Relaxed structures: Ga2SeS

A uniaxial stress strained Ga2SeS along [11-20]. Positive strain is tensile. Indices refer to the conventional cell of the ordered crystal (P-6m2). The atoms and the rest of the lattice relaxed, so that the only stress is the imposed one.

Ga2SeS (P-6m2), -0.8% uniaxial strain along [11-20], relaxed in PBE+D3(BJ) (GPAW):
{"group": "Amm2", "cell": {"a": 15.677, "b": 3.665, "c": 6.412}, "sites": [["Ga", "4c", 0.078, 0, 0.0014], ["Ga", "4c", 0.4216, 0, 0.333], ["S", "4c", 0.3539, 0, 0.6654], ["Se", "4c", 0.1564, 0, 0.3336]]}

Ga2SeS (P-6m2), -1.6% uniaxial strain along [11-20], relaxed in PBE+D3(BJ) (GPAW):
{"group": "Amm2", "cell": {"a": 15.706, "b": 3.636, "c": 6.424}, "sites": [["Ga", "4c", 0.0779, 0, 0.0028], ["Ga", "4c", 0.4218, 0, 0.3327], ["S", "4c", 0.3538, 0, 0.6641], ["Se", "4c", 0.1565, 0, 0.3338]]}

Ga2SeS (P-6m2), -2.4% uniaxial strain along [11-20], relaxed in PBE+D3(BJ) (GPAW):
{"group": "Amm2", "cell": {"a": 15.735, "b": 3.606, "c": 6.436}, "sites": [["Ga", "4c", 0.0777, 0, 0.0042], ["Ga", "4c", 0.4219, 0, 0.3324], ["S", "4c", 0.3537, 0, 0.6627], ["Se", "4c", 0.1565, 0, 0.334]]}

Ga2SeS (P-6m2), -2.4% uniaxial strain along [11-20], other dimensions held, relaxed in PBE+D3(BJ) (GPAW):
{"group": "Amm2", "cell": {"a": 15.646, "b": 3.606, "c": 6.399}, "sites": [["Ga", "4c", 0.0781, 0, 0.0036], ["Ga", "4c", 0.4216, 0, 0.3324], ["S", "4c", 0.3528, 0, 0.6633], ["Se", "4c", 0.1575, 0, 0.3341]]}
